Trigonal Hf3ZrSb2As2 from first principles

Hf3ZrSb2As2 was derived from Hf3ZrSb2As2 (P3m1) by rearranging the Zr and Hf atoms into a pattern of space group P-3m1.

We optimised the atoms and lattice with plane-wave r2SCAN in VASP, keeping the symmetry. We then ran the hybrid HSE06 (VASP) on the result. For comparison we relaxed it with PBEsol (VASP) and the machine-learned potential PET-MAD-S 1.6.

Computing times, on virtual CPUs of a shared Intel Xeon server
Method | k-points | One run
r2SCAN (VASP) | 9×9×1 | not given
r2SCAN (GPAW) | 9×9×1 | 21 min on 8 CPUs
PBEsol (VASP) | 9×9×1 | not given
HSE06 (VASP) | 8×8×1 | not given
PET-MAD-S 1.6 | n/a | under 1 s on 1 CPU
One run is the wall time to compute the 16-atom cell from scratch, at fixed geometry with those k-points, plus any analysis of its bands, orbitals and charges, which differs between methods. HSE06 (VASP) takes its exact exchange from every second k-point along each axis.

HSE06 tends to make a metal's bands too wide and its moments too large, so a GGA is often nearer to measurement. The density of states is a broadened average over interpolated bands, and can be 20% or more from the value at the Fermi level itself.

data_Hf3ZrSb2As2
_symmetry_space_group_name_H-M 'P-3m1'
_symmetry_Int_Tables_number 164
_cell_length_a 3.907
_cell_length_b 3.907
_cell_length_c 26.375
_cell_angle_alpha 90
_cell_angle_beta 90
_cell_angle_gamma 120
loop_
_atom_site_label
_atom_site_fract_x
_atom_site_fract_y
_atom_site_fract_z
As1 0 0 0
As2 0 0 0.5
As3 0 0 0.2522
Zr1 0.6667 0.3333 0.197
Hf1 0.3333 0.6667 0.3049
Sb1 0.3333 0.6667 0.1243
Sb2 0.6667 0.3333 0.3759
Hf2 0.6667 0.3333 0.0536
Hf3 0.3333 0.6667 0.4467

Method | Formation energy (eV/atom) | Volume per atom (Å³) | Bulk modulus (GPa) | Density of states within 0.4 eV of E_F (states/eV per atom)
r2SCAN | −0.979 | 21.80 | n/a | 0.27
HSE06 | n/a | n/a | n/a | 0.22
PBEsol | −0.902 | 21.25 | n/a | 0.27
PET-MAD-S 1.6 | −0.972 | 21.82 | 110 | n/a

It has no band gap in r2SCAN, and the states at the Fermi level are mainly Hf d and Zr d. It has none in HSE06 either.

At 0 K, PET-MAD-S 1.6 finds no imaginary vibration in a supercell of 64 atoms.